Relaxed structures: Sn4PbGeSi2

Biaxial strain was applied to Sn4PbGeSi2 in the (001) plane. Positive strain is tensile. Indices refer to the conventional cell of the ordered crystal (Cm). The atoms and the rest of the lattice relaxed, so that the only stress is the imposed one.

Sn4PbGeSi2 (Cm), relaxed in BEEF-vdW (VASP):
{"group": "Cm", "cell": {"a": 14.879, "b": 4.4, "c": 7.853, "beta": 99.6}, "sites": [["Ge", "2a", 0.0487, 0, 0.8533], ["Pb", "2a", 0.4533, 0.5, 0.1281], ["Si", "2a", 0.2158, 0, 0.9209], ["Si", "2a", 0.2661, 0.5, 0.064], ["Sn", "2a", 0.0299, 0.5, 0.3482], ["Sn", "2a", 0.2243, 0.5, 0.3861], ["Sn", "2a", 0.282, 0, 0.6182], ["Sn", "2a", 0.4799, 0, 0.6812]]}

Sn4PbGeSi2 (Cm), relaxed in rev-vdW-DF2 (VASP):
{"group": "Cm", "cell": {"a": 14.716, "b": 4.36, "c": 7.751, "beta": 99.76}, "sites": [["Ge", "2a", 0.048, 0, 0.8523], ["Pb", "2a", 0.4542, 0.5, 0.1291], ["Si", "2a", 0.2162, 0, 0.9213], ["Si", "2a", 0.2664, 0.5, 0.0649], ["Sn", "2a", 0.03, 0.5, 0.3476], ["Sn", "2a", 0.2243, 0.5, 0.3876], ["Sn", "2a", 0.2819, 0, 0.6177], ["Sn", "2a", 0.479, 0, 0.6796]]}

Sn4PbGeSi2 (Cm), relaxed in r2SCAN+SOC (our DFT code):
{"group": "Cm", "cell": {"a": 14.547, "b": 4.358, "c": 7.655, "beta": 99.97}, "sites": [["Ge", "2a", 0.0468, 0, 0.8515], ["Pb", "2a", 0.4548, 0.5, 0.1302], ["Si", "2a", 0.2157, 0, 0.9208], ["Si", "2a", 0.2678, 0.5, 0.0673], ["Sn", "2a", 0.0289, 0.5, 0.3441], ["Sn", "2a", 0.2244, 0.5, 0.3896], ["Sn", "2a", 0.2818, 0, 0.6171], ["Sn", "2a", 0.4797, 0, 0.6793]]}

Sn4PbGeSi2 (Cm), relaxed in HSEsol (our DFT code):
{"group": "Cm", "cell": {"a": 14.385, "b": 4.314, "c": 7.584, "beta": 99.99}, "sites": [["Ge", "2a", 0.0462, 0, 0.8515], ["Pb", "2a", 0.4553, 0.5, 0.1305], ["Si", "2a", 0.2158, 0, 0.9201], ["Si", "2a", 0.2682, 0.5, 0.0684], ["Sn", "2a", 0.0288, 0.5, 0.3441], ["Sn", "2a", 0.2243, 0.5, 0.3902], ["Sn", "2a", 0.2819, 0, 0.6167], ["Sn", "2a", 0.4795, 0, 0.6785]]}

Sn4PbGeSi2 (Cm), -1.5% biaxial strain in the (001) plane, relaxed in r2SCAN (our DFT code):
{"group": "Cm", "cell": {"a": 14.335, "b": 4.292, "c": 7.749, "beta": 99.33}, "sites": [["Ge", "2a", 0.0466, 0, 0.852], ["Pb", "2a", 0.4556, 0.5, 0.13], ["Si", "2a", 0.2159, 0, 0.9198], ["Si", "2a", 0.2674, 0.5, 0.0672], ["Sn", "2a", 0.0284, 0.5, 0.347], ["Sn", "2a", 0.225, 0.5, 0.3879], ["Sn", "2a", 0.2811, 0, 0.617], ["Sn", "2a", 0.4799, 0, 0.6791]]}

Sn4PbGeSi2 (Cm), -1.5% biaxial strain in the (001) plane, relaxed in PBEsol (our DFT code):
{"group": "Cm", "cell": {"a": 14.308, "b": 4.262, "c": 7.743, "beta": 99.24}, "sites": [["Ge", "2a", 0.0473, 0, 0.8529], ["Pb", "2a", 0.4547, 0.5, 0.1284], ["Si", "2a", 0.2166, 0, 0.9208], ["Si", "2a", 0.2667, 0.5, 0.0653], ["Sn", "2a", 0.0291, 0.5, 0.3488], ["Sn", "2a", 0.2254, 0.5, 0.386], ["Sn", "2a", 0.2808, 0, 0.6179], ["Sn", "2a", 0.4795, 0, 0.6798]]}

Sn4PbGeSi2 (Cm), -1.5% biaxial strain in the (001) plane, relaxed in HSE06 (our DFT code):
{"group": "Cm", "cell": {"a": 14.303, "b": 4.285, "c": 7.738, "beta": 99.36}, "sites": [["Ge", "2a", 0.0463, 0, 0.852], ["Pb", "2a", 0.4558, 0.5, 0.1301], ["Si", "2a", 0.2164, 0, 0.9199], ["Si", "2a", 0.2678, 0.5, 0.0684], ["Sn", "2a", 0.0282, 0.5, 0.3461], ["Sn", "2a", 0.2249, 0.5, 0.3885], ["Sn", "2a", 0.281, 0, 0.6169], ["Sn", "2a", 0.4797, 0, 0.6781]]}

Sn4PbGeSi2 (Cm), -1.5% biaxial strain in the (001) plane, relaxed in HSEsol (our DFT code):
{"group": "Cm", "cell": {"a": 14.167, "b": 4.25, "c": 7.663, "beta": 99.39}, "sites": [["Ge", "2a", 0.046, 0, 0.8518], ["Pb", "2a", 0.4559, 0.5, 0.13], ["Si", "2a", 0.2164, 0, 0.9201], ["Si", "2a", 0.2679, 0.5, 0.0686], ["Sn", "2a", 0.0282, 0.5, 0.3459], ["Sn", "2a", 0.225, 0.5, 0.3888], ["Sn", "2a", 0.281, 0, 0.6169], ["Sn", "2a", 0.4796, 0, 0.678]]}

Sn4PbGeSi2 (Cm), +1.5% biaxial strain in the (001) plane, relaxed in r2SCAN (our DFT code):
{"group": "Cm", "cell": {"a": 14.771, "b": 4.423, "c": 7.594, "beta": 100.51}, "sites": [["Ge", "2a", 0.4528, 0.5, 0.1489], ["Pb", "2a", 0.0457, 0, 0.8694], ["Si", "2a", 0.2324, 0, 0.9332], ["Si", "2a", 0.285, 0.5, 0.0795], ["Sn", "2a", 0.0203, 0.5, 0.3201], ["Sn", "2a", 0.2173, 0.5, 0.383], ["Sn", "2a", 0.2762, 0, 0.6092], ["Sn", "2a", 0.4703, 0, 0.6568]]}

Sn4PbGeSi2 (Cm), +1.5% biaxial strain in the (001) plane, relaxed in PBEsol (our DFT code):
{"group": "Cm", "cell": {"a": 14.744, "b": 4.392, "c": 7.559, "beta": 100.51}, "sites": [["Ge", "2a", 0.4521, 0.5, 0.1483], ["Pb", "2a", 0.0468, 0, 0.8714], ["Si", "2a", 0.233, 0, 0.9353], ["Si", "2a", 0.2844, 0.5, 0.0775], ["Sn", "2a", 0.0208, 0.5, 0.3195], ["Sn", "2a", 0.2175, 0.5, 0.3816], ["Sn", "2a", 0.2758, 0, 0.6103], ["Sn", "2a", 0.4697, 0, 0.6561]]}

Sn4PbGeSi2 (Cm), +1.5% biaxial strain in the (001) plane, relaxed in HSE06 (our DFT code):
{"group": "Cm", "cell": {"a": 14.739, "b": 4.416, "c": 7.583, "beta": 100.54}, "sites": [["Ge", "2a", 0.4534, 0.5, 0.149], ["Pb", "2a", 0.0453, 0, 0.8688], ["Si", "2a", 0.2317, 0, 0.9317], ["Si", "2a", 0.2847, 0.5, 0.0799], ["Sn", "2a", 0.0205, 0.5, 0.3209], ["Sn", "2a", 0.2174, 0.5, 0.3833], ["Sn", "2a", 0.2764, 0, 0.6085], ["Sn", "2a", 0.4707, 0, 0.6578]]}

Sn4PbGeSi2 (Cm), +1.5% biaxial strain in the (001) plane, relaxed in HSEsol (our DFT code):
{"group": "Cm", "cell": {"a": 14.599, "b": 4.379, "c": 7.503, "beta": 100.59}, "sites": [["Ge", "2a", 0.4536, 0.5, 0.1492], ["Pb", "2a", 0.0452, 0, 0.869], ["Si", "2a", 0.2316, 0, 0.9317], ["Si", "2a", 0.2847, 0.5, 0.0796], ["Sn", "2a", 0.0205, 0.5, 0.321], ["Sn", "2a", 0.2173, 0.5, 0.3832], ["Sn", "2a", 0.2763, 0, 0.6081], ["Sn", "2a", 0.4707, 0, 0.6582]]}

Sn4PbGeSi2 (Cm), +3% biaxial strain in the (001) plane, relaxed in r2SCAN (our DFT code):
{"group": "Cm", "cell": {"a": 14.99, "b": 4.488, "c": 7.517, "beta": 101.1}, "sites": [["Ge", "2a", 0.4525, 0.5, 0.1494], ["Pb", "2a", 0.0463, 0, 0.8688], ["Si", "2a", 0.2325, 0, 0.9338], ["Si", "2a", 0.2853, 0.5, 0.0791], ["Sn", "2a", 0.0204, 0.5, 0.3193], ["Sn", "2a", 0.2168, 0.5, 0.3829], ["Sn", "2a", 0.2766, 0, 0.6078], ["Sn", "2a", 0.4697, 0, 0.6588]]}

Sn4PbGeSi2 (Cm), +3% biaxial strain in the (001) plane, relaxed in PBEsol (our DFT code):
{"group": "Cm", "cell": {"a": 14.962, "b": 4.457, "c": 7.461, "beta": 101.21}, "sites": [["Ge", "2a", 0.0486, 0, 0.8512], ["Pb", "2a", 0.4522, 0.5, 0.1289], ["Si", "2a", 0.2154, 0, 0.9236], ["Si", "2a", 0.2668, 0.5, 0.0637], ["Sn", "2a", 0.031, 0.5, 0.3412], ["Sn", "2a", 0.2238, 0.5, 0.3912], ["Sn", "2a", 0.2831, 0, 0.6188], ["Sn", "2a", 0.4791, 0, 0.6814]]}

Sn4PbGeSi2 (Cm), +3% biaxial strain in the (001) plane, relaxed in BEEF-vdW (VASP):
{"group": "Cm", "cell": {"a": 15.325, "b": 4.532, "c": 7.683, "beta": 100.85}, "sites": [["Ge", "2a", 0.0495, 0, 0.8518], ["Pb", "2a", 0.452, 0.5, 0.1289], ["Si", "2a", 0.2151, 0, 0.922], ["Si", "2a", 0.2662, 0.5, 0.0638], ["Sn", "2a", 0.0311, 0.5, 0.3436], ["Sn", "2a", 0.2235, 0.5, 0.3895], ["Sn", "2a", 0.2831, 0, 0.6186], ["Sn", "2a", 0.4796, 0, 0.6819]]}

Sn4PbGeSi2 (Cm), +3% biaxial strain in the (001) plane, relaxed in rev-vdW-DF2 (VASP):
{"group": "Cm", "cell": {"a": 15.158, "b": 4.491, "c": 7.559, "beta": 101.11}, "sites": [["Ge", "2a", 0.0489, 0, 0.8511], ["Pb", "2a", 0.4525, 0.5, 0.1298], ["Si", "2a", 0.2156, 0, 0.9229], ["Si", "2a", 0.2663, 0.5, 0.0638], ["Sn", "2a", 0.0313, 0.5, 0.3424], ["Sn", "2a", 0.2234, 0.5, 0.3911], ["Sn", "2a", 0.2833, 0, 0.6182], ["Sn", "2a", 0.4788, 0, 0.6808]]}

Sn4PbGeSi2 (Cm), +3% biaxial strain in the (001) plane, relaxed in r2SCAN+SOC (our DFT code):
{"group": "Cm", "cell": {"a": 14.983, "b": 4.489, "c": 7.508, "beta": 101.2}, "sites": [["Ge", "2a", 0.4525, 0.5, 0.1493], ["Pb", "2a", 0.0463, 0, 0.8689], ["Si", "2a", 0.2323, 0, 0.9338], ["Si", "2a", 0.285, 0.5, 0.0785], ["Sn", "2a", 0.0205, 0.5, 0.3193], ["Sn", "2a", 0.217, 0.5, 0.383], ["Sn", "2a", 0.2765, 0, 0.608], ["Sn", "2a", 0.4698, 0, 0.6592]]}

Sn4PbGeSi2 (Cm), +3% biaxial strain in the (001) plane, relaxed in HSE06 (our DFT code):
{"group": "Cm", "cell": {"a": 14.957, "b": 4.481, "c": 7.511, "beta": 101.14}, "sites": [["Ge", "2a", 0.4531, 0.5, 0.1495], ["Pb", "2a", 0.0457, 0, 0.8681], ["Si", "2a", 0.2317, 0, 0.9322], ["Si", "2a", 0.2851, 0.5, 0.0797], ["Sn", "2a", 0.0206, 0.5, 0.3202], ["Sn", "2a", 0.2169, 0.5, 0.3834], ["Sn", "2a", 0.2768, 0, 0.6074], ["Sn", "2a", 0.4702, 0, 0.6595]]}

Sn4PbGeSi2 (Cm), +3% biaxial strain in the (001) plane, relaxed in HSEsol (our DFT code):
{"group": "Cm", "cell": {"a": 14.815, "b": 4.444, "c": 7.429, "beta": 101.23}, "sites": [["Ge", "2a", 0.0467, 0, 0.8503], ["Pb", "2a", 0.4542, 0.5, 0.1316], ["Si", "2a", 0.215, 0, 0.9207], ["Si", "2a", 0.2684, 0.5, 0.0677], ["Sn", "2a", 0.0299, 0.5, 0.3401], ["Sn", "2a", 0.2233, 0.5, 0.3931], ["Sn", "2a", 0.2832, 0, 0.6167], ["Sn", "2a", 0.4793, 0, 0.6798]]}

Sn4PbGeSi2 (Cm), +3% biaxial strain in the (001) plane, relaxed in LDA (CP2K):
{"group": "Cm", "cell": {"a": 14.661, "b": 4.41, "c": 7.342, "beta": 101.3}, "sites": [["Ge", "2a", 0.4536, 0.5, 0.1492], ["Pb", "2a", 0.0449, 0, 0.867], ["Si", "2a", 0.2309, 0, 0.9324], ["Si", "2a", 0.2845, 0.5, 0.0782], ["Sn", "2a", 0.0212, 0.5, 0.3211], ["Sn", "2a", 0.2172, 0.5, 0.3845], ["Sn", "2a", 0.2772, 0, 0.6068], ["Sn", "2a", 0.4707, 0, 0.6609]]}

Sn4PbGeSi2 (Cm), +3% biaxial strain in the (001) plane, other dimensions held, relaxed in r2SCAN (our DFT code):
{"group": "Cm", "cell": {"a": 14.989, "b": 4.488, "c": 7.678, "beta": 100.21}, "sites": [["Ge", "2a", 0.4529, 0.5, 0.1494], ["Pb", "2a", 0.0452, 0, 0.8682], ["Si", "2a", 0.2322, 0, 0.9325], ["Si", "2a", 0.2853, 0.5, 0.0805], ["Sn", "2a", 0.0203, 0.5, 0.32], ["Sn", "2a", 0.2172, 0.5, 0.384], ["Sn", "2a", 0.2767, 0, 0.6085], ["Sn", "2a", 0.4702, 0, 0.657]]}

Sn4PbGeSi2 (Cm), +3% biaxial strain in the (001) plane, other dimensions held, relaxed in PBEsol (our DFT code):
{"group": "Cm", "cell": {"a": 14.962, "b": 4.457, "c": 7.658, "beta": 100.15}, "sites": [["Ge", "2a", 0.0478, 0, 0.8512], ["Pb", "2a", 0.4538, 0.5, 0.13], ["Si", "2a", 0.2152, 0, 0.9211], ["Si", "2a", 0.2673, 0.5, 0.0657], ["Sn", "2a", 0.0303, 0.5, 0.3439], ["Sn", "2a", 0.2235, 0.5, 0.3903], ["Sn", "2a", 0.2827, 0, 0.6171], ["Sn", "2a", 0.4794, 0, 0.6807]]}

Sn4PbGeSi2 (Cm), +3% biaxial strain in the (001) plane, other dimensions held, relaxed in HSE06 (our DFT code):
{"group": "Cm", "cell": {"a": 14.957, "b": 4.481, "c": 7.67, "beta": 100.24}, "sites": [["Ge", "2a", 0.4535, 0.5, 0.1494], ["Pb", "2a", 0.0449, 0, 0.8675], ["Si", "2a", 0.2315, 0, 0.9312], ["Si", "2a", 0.285, 0.5, 0.0807], ["Sn", "2a", 0.0204, 0.5, 0.3208], ["Sn", "2a", 0.2173, 0.5, 0.3845], ["Sn", "2a", 0.2769, 0, 0.608], ["Sn", "2a", 0.4706, 0, 0.6579]]}

Sn4PbGeSi2 (Cm), +3% biaxial strain in the (001) plane, other dimensions held, relaxed in HSEsol (our DFT code):
{"group": "Cm", "cell": {"a": 14.815, "b": 4.444, "c": 7.592, "beta": 100.29}, "sites": [["Ge", "2a", 0.4537, 0.5, 0.1496], ["Pb", "2a", 0.0448, 0, 0.8676], ["Si", "2a", 0.2314, 0, 0.9311], ["Si", "2a", 0.285, 0.5, 0.0805], ["Sn", "2a", 0.0205, 0.5, 0.3209], ["Sn", "2a", 0.2172, 0.5, 0.3844], ["Sn", "2a", 0.2768, 0, 0.6076], ["Sn", "2a", 0.4706, 0, 0.6583]]}
